Relaxed structures: Mg3Zn2O5

In Mg3Zn2O5, every Zn atom was replaced by Cd or Hg. Each began in the structure of Mg3Zn2O5, and the atoms and the lattice relaxed within its symmetry.

Mg3Zn2O5 (C2/m), relaxed in r2SCAN:
{"group": "C2/m", "cell": {"a": 9.927, "b": 2.993, "c": 7.323, "beta": 119.53}, "sites": [["Mg", "2b", 0, 0.5, 0], ["Mg", "4i", 0.1967, 0.5, 0.798], ["O", "2d", 0, 0.5, 0.5], ["O", "4i", 0.1015, 0, 0.9032], ["O", "4i", 0.2013, 0.5, 0.2953], ["Zn", "4i", 0.1013, 0, 0.3985]]}

Mg3Zn2O5 (C2/m), relaxed in r2SCAN+D3(BJ)-ATM:
{"group": "C2/m", "cell": {"a": 9.9, "b": 2.985, "c": 7.303, "beta": 119.52}, "sites": [["Mg", "2b", 0, 0.5, 0], ["Mg", "4i", 0.1967, 0.5, 0.7981], ["O", "2d", 0, 0.5, 0.5], ["O", "4i", 0.1015, 0, 0.9033], ["O", "4i", 0.2013, 0.5, 0.2952], ["Zn", "4i", 0.1013, 0, 0.3985]]}

Mg3Cd2O5 (C2/m), relaxed in r2SCAN:
{"group": "C2/m", "cell": {"a": 10.349, "b": 3.114, "c": 7.778, "beta": 119.65}, "sites": [["Cd", "4i", 0.1034, 0, 0.3955], ["Mg", "2b", 0, 0.5, 0], ["Mg", "4i", 0.2002, 0.5, 0.8107], ["O", "2d", 0, 0.5, 0.5], ["O", "4i", 0.1056, 0, 0.9114], ["O", "4i", 0.2023, 0.5, 0.2702]]}

Mg3Cd2O5 (C2/m), relaxed in PBEsol:
{"group": "C2/m", "cell": {"a": 10.351, "b": 3.114, "c": 7.765, "beta": 119.67}, "sites": [["Cd", "4i", 0.1037, 0, 0.3953], ["Mg", "2b", 0, 0.5, 0], ["Mg", "4i", 0.1987, 0.5, 0.8091], ["O", "2d", 0, 0.5, 0.5], ["O", "4i", 0.1055, 0, 0.9114], ["O", "4i", 0.2026, 0.5, 0.2708]]}

Mg3Cd2O5 (C2/m), relaxed in r2SCAN+D3(BJ)-ATM:
{"group": "C2/m", "cell": {"a": 10.319, "b": 3.105, "c": 7.757, "beta": 119.68}, "sites": [["Cd", "4i", 0.1037, 0, 0.3955], ["Mg", "2b", 0, 0.5, 0], ["Mg", "4i", 0.1998, 0.5, 0.8105], ["O", "2d", 0, 0.5, 0.5], ["O", "4i", 0.1055, 0, 0.9114], ["O", "4i", 0.2025, 0.5, 0.27]]}

Mg3Cd2O5 (C2/m), relaxed in HSE06:
{"group": "C2/m", "cell": {"a": 10.343, "b": 3.115, "c": 7.762, "beta": 119.57}, "sites": [["Cd", "4i", 0.1024, 0, 0.3949], ["Mg", "2b", 0, 0.5, 0], ["Mg", "4i", 0.201, 0.5, 0.811], ["O", "2d", 0, 0.5, 0.5], ["O", "4i", 0.1057, 0, 0.9113], ["O", "4i", 0.2019, 0.5, 0.2711]]}

Mg3Hg2O5 (C2/m), unstable to distortion according to a learned potential, relaxed in PBEsol:
{"group": "C2/m", "cell": {"a": 10.375, "b": 3.102, "c": 8.064, "beta": 118.69}, "sites": [["Hg", "4i", 0.1092, 0, 0.3926], ["Mg", "2b", 0, 0.5, 0], ["Mg", "4i", 0.1981, 0.5, 0.8166], ["O", "2d", 0, 0.5, 0.5], ["O", "4i", 0.1063, 0, 0.9133], ["O", "4i", 0.2007, 0.5, 0.2506]]}

Mg3Hg2O5 (C2/m), unstable to distortion according to a learned potential, relaxed in HSE06:
{"group": "C2/m", "cell": {"a": 10.334, "b": 3.096, "c": 8.068, "beta": 117.7}, "sites": [["Hg", "4i", 0.1053, 0, 0.3894], ["Mg", "2b", 0, 0.5, 0], ["Mg", "4i", 0.2038, 0.5, 0.8219], ["O", "2d", 0, 0.5, 0.5], ["O", "4i", 0.1076, 0, 0.914], ["O", "4i", 0.1976, 0.5, 0.2512]]}

Mg3Cd2O5 (C2/m), held on the lattice of Mg3Zn2O5, relaxed in r2SCAN:
{"group": "C2/m", "cell": {"a": 9.927, "b": 2.993, "c": 7.323, "beta": 119.53}, "sites": [["Cd", "4i", 0.1066, 0, 0.395], ["Mg", "2b", 0, 0.5, 0], ["Mg", "4i", 0.1949, 0.5, 0.8087], ["O", "2d", 0, 0.5, 0.5], ["O", "4i", 0.1051, 0, 0.9129], ["O", "4i", 0.2053, 0.5, 0.267]]}

Mg3Cd2O5 (C2/m), held on the lattice of Mg3Zn2O5, relaxed in PBEsol:
{"group": "C2/m", "cell": {"a": 9.939, "b": 2.997, "c": 7.326, "beta": 119.51}, "sites": [["Cd", "4i", 0.1068, 0, 0.3948], ["Mg", "2b", 0, 0.5, 0], ["Mg", "4i", 0.194, 0.5, 0.8076], ["O", "2d", 0, 0.5, 0.5], ["O", "4i", 0.1051, 0, 0.9131], ["O", "4i", 0.2055, 0.5, 0.2674]]}

Mg3Cd2O5 (C2/m), held on the lattice of Mg3Zn2O5, relaxed in HSE06:
{"group": "C2/m", "cell": {"a": 9.929, "b": 2.994, "c": 7.325, "beta": 119.53}, "sites": [["Cd", "4i", 0.1058, 0, 0.3946], ["Mg", "2b", 0, 0.5, 0], ["Mg", "4i", 0.1955, 0.5, 0.8087], ["O", "2d", 0, 0.5, 0.5], ["O", "4i", 0.1051, 0, 0.9127], ["O", "4i", 0.2051, 0.5, 0.2683]]}
